Computed properties of BaLaCuS3 (P21/m)

The starting structure is a calculated one from the Open Quantum Materials Database.

Structure relaxed by r2SCAN in the program VASP. Also run on that structure: the hybrid HSE06 (Quantum ESPRESSO). Relaxed separately: PBEsol (VASP) and the machine-learned potential MACE-MPA-0.

Computing times, on virtual CPUs of a shared Intel Xeon server
Method | k-points | One run
r2SCAN (VASP) | 3×7×3 | not given
PBEsol (VASP) | 3×7×3 | not given
HSE12s (VASP) | 2×4×2 | not given
HSE06 (Quantum ESPRESSO) | 2×4×2 | 24 min on 16 CPUs
MACE-MPA-0 | n/a | under 1 s on 1 CPU
One run is the wall time to compute the 12-atom cell from scratch, at fixed geometry with those k-points, plus any analysis of its bands, orbitals and charges, which differs between methods.

The formation energy's elemental references include the S8 molecule.

Property | r2SCAN | HSE06 | PBEsol | MACE-MPA-0
Band gap (eV) | 1.06 | 1.77 | 0.76 | n/a
Formation energy (eV/atom) | −1.973 | n/a | −1.745 | −1.707
Volume per atom (Å³) | 26.41 | n/a | 25.31 | 26.85
Bulk modulus (GPa) | n/a | n/a | 56 | 47
Harmonic-mean electron mass (m_e) | 0.605 | n/a | 0.627 | n/a
Shear modulus (GPa) | n/a | n/a | 29 | 24

In r2SCAN the gap is nearly direct; the valence edge is mainly Cu d and S p. r2SCAN in the program GPAW has no result, as it didn't converge within the allowed steps.

At 0 K, PBEsol finds no imaginary vibration at the zone centre.

The crystal is monoclinic (P21/m). Its primitive cell in fractional coordinates:
a, b, c = 8.85, 4.12, 8.897 Å; α, β, γ = 90°, 102.3°, 90°
S 0.1143 0.75 0.8589
S 0.8857 0.25 0.1411
S 0.5672 0.75 0.8374
S 0.4328 0.25 0.1626
S 0.8131 0.75 0.4914
S 0.1869 0.25 0.5086
Cu 0.0832 0.75 0.5931
Cu 0.9168 0.25 0.4069
Ba 0.1761 0.75 0.2325
Ba 0.8239 0.25 0.7675
La 0.6664 0.75 0.1759
La 0.3336 0.25 0.8241